Monoclinic Rb4K2Co2O5 from first principles

The starting structure is that of Rb4K2Fe2O5 (C2/m), with Fe replaced by Co.

Method
VASP relaxed the atoms and the lattice in PBE+U, with PBE PAW potentials (O, K_sv, Co, Rb_sv), a 520 eV cutoff, Gaussian smearing of 0.05 eV, U = 3.32 eV on Co d and 4×4×3 k-points along the computed cell's own vectors. r2SCAN was run once at that geometry, with no U, from the same starting spins. The spins are collinear and spin–orbit coupling is left out, so no moment has an orbital part. An atom's moment is the part within a sphere round it, so the atoms' moments needn't add up to the cell's. In a test, such moments on V to Ni lay typically 0.2 to 0.4 μB from measured ordered moments. In a test, a search of spin orders like the one below ended with antiparallel spins for three in four known antiferromagnets, and with parallel ones for seven in eight ferromagnets.

Computing times, on virtual CPUs of a shared server
Method | k-points | Work | Runs | Total CPU time
PBE+U (VASP) | 4×4×3 | 1 cell of 13 atoms, relaxed | 7 | 2.7 h
r2SCAN (VASP) | 4×4×3 | 1 cell of 13 atoms, fixed geometry | 1 | 30 min
A total includes any relaxation, mostly from another method's geometry, and further runs for band edges, spin states, other properties or references, whose cells and meshes can differ.

The PBE+U formation energy is against the pure elements, each relaxed by the same method but with no U on Co. It includes the fitted corrections of Wang et al. (2021) that the Materials Project uses: −0.687 eV for each O and −1.638 eV for each Co. In a test on known compounds, such values lay typically 0.05 eV per atom from measured enthalpies, and over 0.18 in one case of ten. It doesn't show whether the crystal is stable against other compounds.

Structure
The crystal is monoclinic (C2/m). Its 13-atom cell in fractional coordinates:
a, b, c = 6.911, 6.911, 6.874 Å; α, β, γ = 90.61°, 90.61°, 119.96°
O 0 0 0.5
O 0.5747 0.849 0.2171
O 0.4253 0.151 0.7829
O 0.151 0.4253 0.7829
O 0.849 0.5747 0.2171
K 0.7766 0.2234 0
K 0.2234 0.7766 0
Co 0.7983 0.7983 0.2976
Co 0.2017 0.2017 0.7024
Rb 0.7649 0.2351 0.5
Rb 0.2351 0.7649 0.5
Rb 0.3315 0.3315 0.1966
Rb 0.6685 0.6685 0.8034

Spin moments in μB, in the same order of atoms:
PBE+U: 0.00 0.14 −0.14 −0.14 0.14 0.00 0.00 2.52 −2.52 0.00 0.00 0.00 0.00
r2SCAN: 0.00 0.19 −0.19 −0.19 0.19 0.00 0.00 2.46 −2.46 0.00 0.00 0.00 0.00

Results
Net spin moment of the 13-atom cell: PBE+U gives 0.00 μB, r2SCAN gives 0.00 μB
Formation energy: PBE+U gives −1.401 eV/atom
Volume: PBE+U gives 21.87 Å³ per atom

In PBE+U the state given has antiparallel spins that cancel, and a gap at the computed k-points. Its spins started with sizes of 4 μB on Co. The crystal was first relaxed from a start with parallel spins, and two other patterns of signs were then tried at that geometry. The lower lay 49 meV per atom of Co below the first state, so it was relaxed in its turn and is the one given. The first had parallel spins, with a net moment of 6.00 μB for this cell. An order that wasn't tried may lie lower. The relaxation kept the symmetry of the atoms and their starting spins. Any distortions of under 0.02 Å were then averaged out.